Relaxed structures: SrCu2O3

In SrCu2O3, one O atom in 18 (6-fold site) was replaced by P, Cl or Se. All runs used one cell of 36 atoms, in which the atoms and the lattice relaxed.

P substituting for O (6-fold site) in SrCu2O3 (Cmmm), 1 in 18, relaxed in r2SCAN:
36
Lattice="-3.9624 0 7.2909 5.9595 -5.7722 0.0089 5.9595 5.7722 0.0089" pbc="T T T"
Sr 7.952 -0.001 0.019
P 1.988 -0.001 1.571
O 5.903 -0.001 1.699
O 10.009 -0.001 1.658
Cu 4.013 -3.91 1.879
Cu 5.932 -1.866 1.903
O 7.954 -1.823 1.878
O 7.954 1.821 1.878
Cu 5.932 1.864 1.903
Cu 4.013 3.908 1.879
O 6 -3.732 1.99
Cu 1.994 -2.074 2.044
O 3.944 -2.042 1.999
O 3.944 2.039 1.999
Cu 1.994 2.071 2.044
O 6 3.73 1.99
Sr 7.937 -0.001 3.612
Sr -0.095 -0.001 3.674
Sr 4.052 -0.001 3.732
O -2.05 -0.001 5.236
O 1.968 -3.793 5.435
Cu 2.015 -1.905 5.403
Cu 5.952 -1.935 5.428
O 2.08 -0.001 5.408
O 5.939 -0.001 5.371
Cu 2.015 1.903 5.403
Cu 5.952 1.933 5.428
O 1.968 3.791 5.435
Cu 3.969 -3.894 5.458
O 3.992 -2.009 5.502
O 0.015 -1.935 5.462
O 0.015 1.933 5.462
O 3.992 2.006 5.502
Cu 3.969 3.892 5.458
Sr 0.233 -0.001 7.118
Sr 7.774 -0.001 7.076

P substituting for O (6-fold site) in SrCu2O3 (Cmmm), 1 in 18, relaxed in PBEsol:
36
Lattice="-3.9517 0 7.2555 5.9463 -5.7301 0.0104 5.9463 5.7301 0.0104" pbc="T T T"
Sr 7.935 -0.001 0.021
P 1.988 -0.001 1.542
O 9.98 -0.001 1.614
O 5.903 -0.001 1.653
Cu 4.003 -3.881 1.878
Cu 5.92 -1.852 1.906
O 7.938 -1.808 1.883
Cu 5.92 1.85 1.906
O 7.938 1.805 1.883
Cu 4.003 3.879 1.878
O 5.983 -3.72 1.994
O 3.938 -2.01 2.002
O 3.938 2.008 2.002
O 5.983 3.718 1.994
Cu 1.988 -2.054 2.064
Cu 1.988 2.052 2.064
Sr 7.915 -0.001 3.6
Sr -0.091 -0.001 3.653
Sr 4.041 -0.001 3.716
O -2.052 -0.001 5.175
O 5.926 -0.001 5.331
Cu 3.963 -3.873 5.44
O 1.962 -3.771 5.417
O 0.017 -1.913 5.441
Cu 2.011 -1.891 5.365
Cu 5.939 -1.92 5.399
O 2.083 -0.001 5.363
O 0.017 1.911 5.441
Cu 2.011 1.889 5.365
Cu 5.939 1.917 5.399
O 1.962 3.769 5.417
Cu 3.963 3.871 5.44
O 3.984 -1.995 5.486
O 3.984 1.993 5.486
Sr 7.746 -0.001 7.04
Sr 0.254 -0.001 7.082

P substituting for O (6-fold site) in SrCu2O3 (Cmmm), 1 in 18, relaxed in HSE06:
36
Lattice="-3.9911 0 7.3676 5.9874 -5.7617 0.0007 5.9874 5.7617 0.0007" pbc="T T T"
Sr 7.988 -0.001 0.029
P 2.006 -0.001 1.559
O 10.082 -0.001 1.576
O 5.899 -0.001 1.658
Cu 4.033 -3.916 1.892
Cu 5.944 -1.853 1.919
O 7.987 -1.787 1.901
O 7.987 1.785 1.901
Cu 5.944 1.851 1.919
Cu 4.033 3.914 1.892
O 6.074 -3.711 2.035
O 6.074 3.709 2.035
Cu 1.996 -2.089 2.059
O 3.906 -2.058 2.053
Cu 1.996 2.087 2.059
O 3.906 2.056 2.053
Sr 7.956 -0.001 3.649
Sr -0.08 -0.001 3.692
Sr 4.049 -0.001 3.768
O -2.058 -0.001 5.22
O 5.961 -0.001 5.389
Cu 3.984 -3.891 5.494
O 1.972 -3.79 5.494
O 0.01 -1.926 5.522
Cu 2.018 -1.903 5.475
Cu 5.972 -1.932 5.478
O 2.083 -0.001 5.451
O 0.01 1.924 5.522
Cu 2.018 1.901 5.475
Cu 5.972 1.93 5.478
O 1.972 3.788 5.494
Cu 3.984 3.889 5.494
O 4.004 -2.012 5.563
O 4.004 2.01 5.563
Sr 7.802 -0.001 7.118
Sr 0.225 -0.001 7.17

Cl substituting for O (6-fold site) in SrCu2O3 (Cmmm), 1 in 18, relaxed in r2SCAN:
{"group": "C2/m", "cell": {"a": 11.926, "b": 11.623, "c": 8.152, "beta": 118.99}, "sites": [["Cl", "2d", 0, 0.5, 0.5], ["Cu", "4g", 0, 0.1674, 0], ["Cu", "4h", 0, 0.3134, 0.5], ["Cu", "8j", 0.1658, 0.335, 0.9944], ["Cu", "8j", 0.1687, 0.1622, 0.4995], ["O", "2a", 0, 0, 0], ["O", "4g", 0, 0.3316, 0], ["O", "4h", 0, 0.1523, 0.5], ["O", "4i", 0.1674, 0.5, 0.9937], ["O", "4i", 0.177, 0, 0.5007], ["O", "8j", 0.1653, 0.1716, 0.9989], ["O", "8j", 0.1657, 0.3246, 0.4999], ["Sr", "4i", 0.084, 0, 0.751], ["Sr", "4i", 0.0915, 0.5, 0.2367], ["Sr", "4i", 0.2339, 0, 0.2347]]}

Cl substituting for O (6-fold site) in SrCu2O3 (Cmmm), 1 in 18, relaxed in PBEsol:
{"group": "C2/m", "cell": {"a": 11.877, "b": 11.56, "c": 8.11, "beta": 119.01}, "sites": [["Cl", "2d", 0, 0.5, 0.5], ["Cu", "4g", 0, 0.1671, 0], ["Cu", "4h", 0, 0.3136, 0.5], ["Cu", "8j", 0.1657, 0.3353, 0.9942], ["Cu", "8j", 0.1684, 0.1621, 0.4993], ["O", "2a", 0, 0, 0], ["O", "4g", 0, 0.3317, 0], ["O", "4h", 0, 0.1514, 0.5], ["O", "4i", 0.1678, 0.5, 0.9942], ["O", "4i", 0.1785, 0, 0.5009], ["O", "8j", 0.1653, 0.1716, 0.999], ["O", "8j", 0.1655, 0.3249, 0.4999], ["Sr", "4i", 0.0843, 0, 0.7515], ["Sr", "4i", 0.0915, 0.5, 0.237], ["Sr", "4i", 0.2341, 0, 0.235]]}

Cl substituting for O (6-fold site) in SrCu2O3 (Cmmm), 1 in 18, relaxed in HSE06:
{"group": "C2/m", "cell": {"a": 12.009, "b": 11.589, "c": 8.205, "beta": 119.01}, "sites": [["Cl", "2d", 0, 0.5, 0.5], ["Cu", "4g", 0, 0.1677, 0], ["Cu", "4h", 0, 0.3126, 0.5], ["Cu", "8j", 0.1661, 0.3348, 0.9955], ["Cu", "8j", 0.1681, 0.1618, 0.4996], ["O", "2a", 0, 0, 0], ["O", "4g", 0, 0.3325, 0], ["O", "4h", 0, 0.1502, 0.5], ["O", "4i", 0.1684, 0.5, 0.9964], ["O", "4i", 0.179, 0, 0.5004], ["O", "8j", 0.1652, 0.1712, 0.9988], ["O", "8j", 0.167, 0.324, 0.5], ["Sr", "4i", 0.0843, 0, 0.752], ["Sr", "4i", 0.091, 0.5, 0.2367], ["Sr", "4i", 0.234, 0, 0.2337]]}

Se substituting for O (6-fold site) in SrCu2O3 (Cmmm), 1 in 18, relaxed in r2SCAN:
{"group": "C2/m", "cell": {"a": 11.889, "b": 11.704, "c": 8.272, "beta": 118.48}, "sites": [["Cu", "4g", 0, 0.1678, 0], ["Cu", "4h", 0, 0.3102, 0.5], ["Cu", "8j", 0.1671, 0.3358, 0.9973], ["Cu", "8j", 0.17, 0.1592, 0.4988], ["O", "2a", 0, 0, 0], ["O", "4g", 0, 0.3322, 0], ["O", "4h", 0, 0.1491, 0.5], ["O", "4i", 0.1754, 0.5, 0.0068], ["O", "4i", 0.1801, 0, 0.4974], ["O", "8j", 0.1636, 0.3174, 0.5002], ["O", "8j", 0.164, 0.1733, 0.9967], ["Se", "2d", 0, 0.5, 0.5], ["Sr", "4i", 0.0825, 0, 0.75], ["Sr", "4i", 0.0907, 0.5, 0.2337], ["Sr", "4i", 0.2324, 0, 0.2277]]}

Se substituting for O (6-fold site) in SrCu2O3 (Cmmm), 1 in 18, relaxed in PBEsol:
{"group": "C2/m", "cell": {"a": 11.846, "b": 11.639, "c": 8.231, "beta": 118.49}, "sites": [["Cu", "4g", 0, 0.1677, 0], ["Cu", "4h", 0, 0.3097, 0.5], ["Cu", "8j", 0.1668, 0.3362, 0.9968], ["Cu", "8j", 0.1696, 0.1591, 0.4986], ["O", "2a", 0, 0, 0], ["O", "4g", 0, 0.3327, 0], ["O", "4h", 0, 0.1479, 0.5], ["O", "4i", 0.1773, 0.5, 0.0084], ["O", "4i", 0.1814, 0, 0.4971], ["O", "8j", 0.1638, 0.3182, 0.5], ["O", "8j", 0.164, 0.1735, 0.997], ["Se", "2d", 0, 0.5, 0.5], ["Sr", "4i", 0.0824, 0, 0.7506], ["Sr", "4i", 0.0915, 0.5, 0.2344], ["Sr", "4i", 0.2324, 0, 0.2279]]}

Se substituting for O (6-fold site) in SrCu2O3 (Cmmm), 1 in 18, relaxed in HSE06:
{"group": "C2/m", "cell": {"a": 11.933, "b": 11.712, "c": 8.332, "beta": 118.53}, "sites": [["Cu", "4g", 0, 0.1685, 0], ["Cu", "4h", 0, 0.3094, 0.5], ["Cu", "8j", 0.1675, 0.3359, 0.999], ["Cu", "8j", 0.1698, 0.1582, 0.498], ["O", "2a", 0, 0, 0], ["O", "4g", 0, 0.3337, 0], ["O", "4h", 0, 0.146, 0.5], ["O", "4i", 0.1776, 0.5, 0.0115], ["O", "4i", 0.1817, 0, 0.4929], ["O", "8j", 0.1609, 0.3155, 0.5002], ["O", "8j", 0.164, 0.1737, 0.9969], ["Se", "2d", 0, 0.5, 0.5], ["Sr", "4i", 0.0813, 0, 0.7502], ["Sr", "4i", 0.0907, 0.5, 0.2344], ["Sr", "4i", 0.2325, 0, 0.2253]]}
